Relaxed structures: PtCuAl4

In PtCuAl4, a fraction x of the Pt atoms was replaced by Ir. Every composition used one cell of 12 atoms with 2 of these sites, and the atoms and the lattice relaxed.

IrPtCu2Al8 (P422), relaxed in PBE (VASP):
{"group": "P422", "cell": {"a": 6.104, "c": 5.001}, "sites": [["Al", "8p", 0.1559, 0.3398, 0.2539], ["Cu", "1a", 0, 0, 0], ["Cu", "1d", 0.5, 0.5, 0.5], ["Ir", "1b", 0, 0, 0.5], ["Pt", "1c", 0.5, 0.5, 0]]}
